Relaxed structures: PtSe2

A uniaxial stress strained PtSe2 along [1-100]. Positive strain is tensile. The atoms and the rest of the lattice relaxed, so that the only stress is the imposed one.

PtSe2 (P-3m1), -2.4% uniaxial strain along [1-100], relaxed in PBE+D3(BJ):
{"group": "C2/m", "cell": {"a": 6.379, "b": 3.802, "c": 4.87, "beta": 91.03}, "sites": [["Pt", "2a", 0, 0, 0], ["Se", "4i", 0.1669, 0.5, 0.2663]]}

PtSe2 (P-3m1), -1.2% uniaxial strain along [1-100], relaxed in PBE+D3(BJ):
{"group": "C2/m", "cell": {"a": 6.457, "b": 3.787, "c": 4.838, "beta": 90.5}, "sites": [["Pt", "2a", 0, 0, 0], ["Se", "4i", 0.1668, 0.5, 0.2662]]}

PtSe2 (P-3m1), +1.2% uniaxial strain along [1-100], relaxed in PBE+D3(BJ):
{"group": "C2/m", "cell": {"a": 6.614, "b": 3.759, "c": 4.783, "beta": 90.49}, "sites": [["Pt", "2a", 0, 0, 0], ["Se", "4i", 0.1665, 0.5, 0.7344]]}

PtSe2 (P-3m1), +2.4% uniaxial strain along [1-100], relaxed in PBE+D3(BJ):
{"group": "C2/m", "cell": {"a": 6.692, "b": 3.746, "c": 4.759, "beta": 90.93}, "sites": [["Pt", "2a", 0, 0, 0], ["Se", "4i", 0.1664, 0.5, 0.7347]]}

PtSe2 (P-3m1), +2.4% uniaxial strain along [1-100], other dimensions held, relaxed in PBE+D3(BJ):
{"group": "C2/m", "cell": {"a": 6.692, "b": 3.773, "c": 4.81, "beta": 90.0}, "sites": [["Pt", "2a", 0, 0, 0], ["Se", "4i", 0.1684, 0.5, 0.738]]}
